Relaxed structures: Cs3CuF5

A uniaxial stress strained Cs3CuF5 along [110]. Positive strain is tensile. Indices refer to the conventional cell of the ordered crystal (P4/mbm). The atoms and the rest of the lattice relaxed, so that the only stress is the imposed one.

Cs3CuF5 (P4/mbm), +1.5% uniaxial strain along [110], spin-polarized, relaxed in r2SCAN (VASP):
{"group": "Cmmm", "cell": {"a": 11.028, "b": 11.201, "c": 6.577}, "sites": [["Cs", "4e", 0.25, 0.25, 0], ["Cs", "4h", 0.1777, 0.5, 0.5], ["Cs", "4j", 0, 0.1777, 0.5], ["Cu", "2a", 0, 0, 0], ["Cu", "2b", 0, 0.5, 0], ["F", "4f", 0.25, 0.25, 0.5], ["F", "8n", 0, 0.3794, 0.1982], ["F", "8o", 0.122, 0, 0.1985]]}

Cs3CuF5 (P4/mbm), +1.5% uniaxial strain along [110], spin-polarized, relaxed in PBE (GPAW):
{"group": "Cmmm", "cell": {"a": 11.288, "b": 11.472, "c": 6.691}, "sites": [["Cs", "4e", 0.25, 0.25, 0], ["Cs", "4h", 0.1798, 0.5, 0.5], ["Cs", "4j", 0, 0.18, 0.5], ["Cu", "2a", 0, 0, 0], ["Cu", "2b", 0, 0.5, 0], ["F", "4f", 0.25, 0.25, 0.5], ["F", "8n", 0, 0.3805, 0.1992], ["F", "8o", 0.1209, 0, 0.1996]]}

Cs3CuF5 (P4/mbm), +3% uniaxial strain along [110], spin-polarized, relaxed in r2SCAN (VASP):
{"group": "Cmmm", "cell": {"a": 11.018, "b": 11.367, "c": 6.537}, "sites": [["Cs", "4e", 0.25, 0.25, 0], ["Cs", "4h", 0.1781, 0.5, 0.5], ["Cs", "4j", 0, 0.1783, 0.5], ["Cu", "2a", 0, 0, 0], ["Cu", "2b", 0, 0.5, 0], ["F", "4f", 0.25, 0.25, 0.5], ["F", "8n", 0, 0.3808, 0.1991], ["F", "8o", 0.1219, 0, 0.1998]]}

Cs3CuF5 (P4/mbm), +3% uniaxial strain along [110], spin-polarized, relaxed in PBE (GPAW):
{"group": "Cmmm", "cell": {"a": 11.276, "b": 11.642, "c": 6.653}, "sites": [["Cs", "4e", 0.25, 0.25, 0], ["Cs", "4h", 0.1801, 0.5, 0.5], ["Cs", "4j", 0, 0.1806, 0.5], ["Cu", "2a", 0, 0, 0], ["Cu", "2b", 0, 0.5, 0], ["F", "4f", 0.25, 0.25, 0.5], ["F", "8n", 0, 0.382, 0.2001], ["F", "8o", 0.1209, 0, 0.2008]]}

Cs3CuF5 (P4/mbm), +3% uniaxial strain along [110], other dimensions held, spin-polarized, relaxed in r2SCAN (VASP):
{"group": "Cmmm", "cell": {"a": 11.036, "b": 11.367, "c": 6.619}, "sites": [["Cs", "4e", 0.25, 0.25, 0], ["Cs", "4h", 0.1783, 0.5, 0.5], ["Cs", "4j", 0, 0.1784, 0.5], ["Cu", "2a", 0, 0, 0], ["Cu", "2b", 0, 0.5, 0], ["F", "4f", 0.25, 0.25, 0.5], ["F", "8n", 0, 0.3811, 0.1976], ["F", "8o", 0.1216, 0, 0.1982]]}

Cs3CuF5 (P4/mbm), +3% uniaxial strain along [110], other dimensions held, spin-polarized, relaxed in PBE (GPAW):
{"group": "Cmmm", "cell": {"a": 11.303, "b": 11.642, "c": 6.73}, "sites": [["Cs", "4e", 0.25, 0.25, 0], ["Cs", "4h", 0.1803, 0.5, 0.5], ["Cs", "4j", 0, 0.1808, 0.5], ["Cu", "2a", 0, 0, 0], ["Cu", "2b", 0, 0.5, 0], ["F", "4f", 0.25, 0.25, 0.5], ["F", "8n", 0, 0.3822, 0.1986], ["F", "8o", 0.1205, 0, 0.1992]]}
